Relaxed structures: FePd

Biaxial strain was applied to FePd in the (0001) plane. Positive strain is tensile. The atoms and the rest of the lattice relaxed, so that the only stress is the imposed one.

FePd (P63/mmc), -2% biaxial strain in the (0001) plane, spin-polarized, relaxed in PBEsol (VASP):
{"group": "P6_3/mmc", "cell": {"a": 2.62, "c": 8.684}, "sites": [["Fe", "2c", "1/3", "2/3", 0.25], ["Pd", "2a", 0, 0, 0]]}

FePd (P63/mmc), -1% biaxial strain in the (0001) plane, spin-polarized, relaxed in PBEsol (VASP):
{"group": "P6_3/mmc", "cell": {"a": 2.647, "c": 8.622}, "sites": [["Fe", "2c", "1/3", "2/3", 0.25], ["Pd", "2a", 0, 0, 0]]}

FePd (P63/mmc), +1% biaxial strain in the (0001) plane, spin-polarized, relaxed in PBEsol (VASP):
{"group": "P6_3/mmc", "cell": {"a": 2.7, "c": 8.502}, "sites": [["Fe", "2c", "1/3", "2/3", 0.25], ["Pd", "2a", 0, 0, 0]]}

FePd (P63/mmc), +2% biaxial strain in the (0001) plane, spin-polarized, relaxed in PBEsol (VASP):
{"group": "P6_3/mmc", "cell": {"a": 2.727, "c": 8.447}, "sites": [["Fe", "2c", "1/3", "2/3", 0.25], ["Pd", "2a", 0, 0, 0]]}

FePd (P63/mmc), +2% biaxial strain in the (0001) plane, other dimensions held, spin-polarized, relaxed in PBEsol (VASP):
{"group": "P6_3/mmc", "cell": {"a": 2.727, "c": 8.56}, "sites": [["Fe", "2c", "1/3", "2/3", 0.25], ["Pd", "2a", 0, 0, 0]]}
